Relaxed structures: Nb2Mo2CN2

In Nb2Mo2CN2, every Mo atom was replaced by Ti or Ru. Each began in the structure of Nb2Mo2CN2, and the atoms and the lattice relaxed within its symmetry.

Nb2Mo2CN2 (Imm2), relaxed in PBEsol (our DFT code):
{"group": "Imm2", "cell": {"a": 4.317, "b": 4.344, "c": 8.451}, "sites": [["C", "2a", 0, 0, 0.0029], ["Mo", "2a", 0, 0, 0.2545], ["Mo", "2b", 0, 0.5, 0.4971], ["N", "2b", 0, 0.5, 0.2505], ["N", "2b", 0, 0.5, 0.747], ["Nb", "2a", 0, 0, 0.7502], ["Nb", "2b", 0, 0.5, 0.9979]]}

Nb2Mo2CN2 (Imm2), relaxed in vdW-DF2 (VASP):
{"group": "Imm2", "cell": {"a": 4.437, "b": 4.469, "c": 8.751}, "sites": [["C", "2a", 0, 0, 0.0063], ["Mo", "2a", 0, 0, 0.2677], ["Mo", "2b", 0, 0.5, 0.4918], ["N", "2b", 0, 0.5, 0.2451], ["N", "2b", 0, 0.5, 0.7432], ["Nb", "2a", 0, 0, 0.7516], ["Nb", "2b", 0, 0.5, 0.9943]]}

Nb2Mo2CN2 (Imm2), relaxed in r2SCAN+SOC (our DFT code):
{"group": "Imm2", "cell": {"a": 4.337, "b": 4.371, "c": 8.521}, "sites": [["C", "2a", 0, 0, 0.0059], ["Mo", "2a", 0, 0, 0.2647], ["Mo", "2b", 0, 0.5, 0.4932], ["N", "2b", 0, 0.5, 0.2468], ["N", "2b", 0, 0.5, 0.7439], ["Nb", "2a", 0, 0, 0.7504], ["Nb", "2b", 0, 0.5, 0.9951]]}

Nb2Mo2CN2 (Imm2), relaxed in HSE06 (our DFT code):
{"group": "Imm2", "cell": {"a": 4.309, "b": 4.343, "c": 8.448}, "sites": [["C", "2a", 0, 0, 0.005], ["Mo", "2a", 0, 0, 0.2641], ["Mo", "2b", 0, 0.5, 0.4939], ["N", "2b", 0, 0.5, 0.2477], ["N", "2b", 0, 0.5, 0.7448], ["Nb", "2a", 0, 0, 0.7488], ["Nb", "2b", 0, 0.5, 0.9957]]}

Nb2Mo2CN2 (Imm2), relaxed in optB88-vdW (CP2K):
{"group": "Imm2", "cell": {"a": 4.361, "b": 4.389, "c": 8.544}, "sites": [["C", "2a", 0, 0, 0.0045], ["Mo", "2a", 0, 0, 0.2611], ["Mo", "2b", 0, 0.5, 0.4948], ["N", "2b", 0, 0.5, 0.2481], ["N", "2b", 0, 0.5, 0.7453], ["Nb", "2a", 0, 0, 0.7499], ["Nb", "2b", 0, 0.5, 0.9963]]}

Nb2Ti2CN2 (Imm2), relaxed in PBEsol (our DFT code):
{"group": "Imm2", "cell": {"a": 4.271, "b": 4.331, "c": 8.624}, "sites": [["C", "2a", 0, 0, 0.0039], ["N", "2b", 0, 0.5, 0.2531], ["N", "2b", 0, 0.5, 0.7461], ["Nb", "2a", 0, 0, 0.7619], ["Nb", "2b", 0, 0.5, 0.9999], ["Ti", "2a", 0, 0, 0.2352], ["Ti", "2b", 0, 0.5, 0.4999]]}

Nb2Ti2CN2 (Imm2), relaxed in vdW-DF2 (VASP):
{"group": "Imm2", "cell": {"a": 4.39, "b": 4.456, "c": 8.86}, "sites": [["C", "2a", 0, 0, 0.0039], ["N", "2b", 0, 0.5, 0.2537], ["N", "2b", 0, 0.5, 0.7462], ["Nb", "2a", 0, 0, 0.7623], ["Nb", "2b", 0, 0.5, 0.9999], ["Ti", "2a", 0, 0, 0.234], ["Ti", "2b", 0, 0.5, 0.5]]}

Nb2Ti2CN2 (Imm2), relaxed in r2SCAN+SOC (our DFT code):
{"group": "Imm2", "cell": {"a": 4.3, "b": 4.364, "c": 8.681}, "sites": [["C", "2a", 0, 0, 0.004], ["N", "2b", 0, 0.5, 0.2534], ["N", "2b", 0, 0.5, 0.746], ["Nb", "2a", 0, 0, 0.7623], ["Nb", "2b", 0, 0.5, 0.9999], ["Ti", "2a", 0, 0, 0.2345], ["Ti", "2b", 0, 0.5, 0.4999]]}

Nb2Ti2CN2 (Imm2), relaxed in HSE06 (our DFT code):
{"group": "Imm2", "cell": {"a": 4.269, "b": 4.345, "c": 8.631}, "sites": [["C", "2a", 0, 0, 0.0047], ["N", "2b", 0, 0.5, 0.2534], ["N", "2b", 0, 0.5, 0.7454], ["Nb", "2a", 0, 0, 0.7632], ["Nb", "2b", 0, 0.5, 0.9998], ["Ti", "2a", 0, 0, 0.2336], ["Ti", "2b", 0, 0.5, 0.4998]]}

Nb2Ti2CN2 (Imm2), relaxed in optB88-vdW (CP2K):
{"group": "Imm2", "cell": {"a": 4.311, "b": 4.377, "c": 8.699}, "sites": [["C", "2a", 0, 0, 0.004], ["N", "2b", 0, 0.5, 0.2535], ["N", "2b", 0, 0.5, 0.746], ["Nb", "2a", 0, 0, 0.7617], ["Nb", "2b", 0, 0.5, 0.9999], ["Ti", "2a", 0, 0, 0.2349], ["Ti", "2b", 0, 0.5, 0.4999]]}

Nb2Ru2CN2 (Imm2), unstable to distortion according to a learned potential, relaxed in PBEsol (our DFT code):
{"group": "Imm2", "cell": {"a": 4.271, "b": 4.337, "c": 8.365}, "sites": [["C", "2a", 0, 0, 0.0068], ["N", "2b", 0, 0.5, 0.2448], ["N", "2b", 0, 0.5, 0.7407], ["Nb", "2a", 0, 0, 0.757], ["Nb", "2b", 0, 0.5, 0.9962], ["Ru", "2a", 0, 0, 0.2642], ["Ru", "2b", 0, 0.5, 0.4903]]}

Nb2Ru2CN2 (Imm2), unstable to distortion according to a learned potential, relaxed in HSE06 (our DFT code):
{"group": "Imm2", "cell": {"a": 4.26, "b": 4.334, "c": 8.403}, "sites": [["C", "2a", 0, 0, 0.0037], ["N", "2b", 0, 0.5, 0.2418], ["N", "2b", 0, 0.5, 0.7401], ["Nb", "2a", 0, 0, 0.7585], ["Nb", "2b", 0, 0.5, 0.9974], ["Ru", "2a", 0, 0, 0.2666], ["Ru", "2b", 0, 0.5, 0.4919]]}

Nb2Ti2CN2 (Imm2), held on the lattice of Nb2Mo2CN2, relaxed in r2SCAN (our DFT code):
{"group": "Imm2", "cell": {"a": 4.336, "b": 4.37, "c": 8.522}, "sites": [["C", "2a", 0, 0, 0.004], ["N", "2b", 0, 0.5, 0.2541], ["N", "2b", 0, 0.5, 0.7455], ["Nb", "2a", 0, 0, 0.7593], ["Nb", "2b", 0, 0.5, 0.0002], ["Ti", "2a", 0, 0, 0.2369], ["Ti", "2b", 0, 0.5, 0.5]]}

Nb2Ti2CN2 (Imm2), held on the lattice of Nb2Mo2CN2, relaxed in PBEsol (our DFT code):
{"group": "Imm2", "cell": {"a": 4.317, "b": 4.344, "c": 8.451}, "sites": [["C", "2a", 0, 0, 0.004], ["N", "2b", 0, 0.5, 0.2538], ["N", "2b", 0, 0.5, 0.7455], ["Nb", "2a", 0, 0, 0.7589], ["Nb", "2b", 0, 0.5, 0.0001], ["Ti", "2a", 0, 0, 0.2379], ["Ti", "2b", 0, 0.5, 0.4999]]}

Nb2Ti2CN2 (Imm2), held on the lattice of Nb2Mo2CN2, relaxed in HSE06 (our DFT code):
{"group": "Imm2", "cell": {"a": 4.308, "b": 4.342, "c": 8.452}, "sites": [["C", "2a", 0, 0, 0.0047], ["N", "2b", 0, 0.5, 0.2541], ["N", "2b", 0, 0.5, 0.7449], ["Nb", "2a", 0, 0, 0.7598], ["Nb", "2b", 0, 0.5, 0.0002], ["Ti", "2a", 0, 0, 0.2363], ["Ti", "2b", 0, 0.5, 0.4999]]}
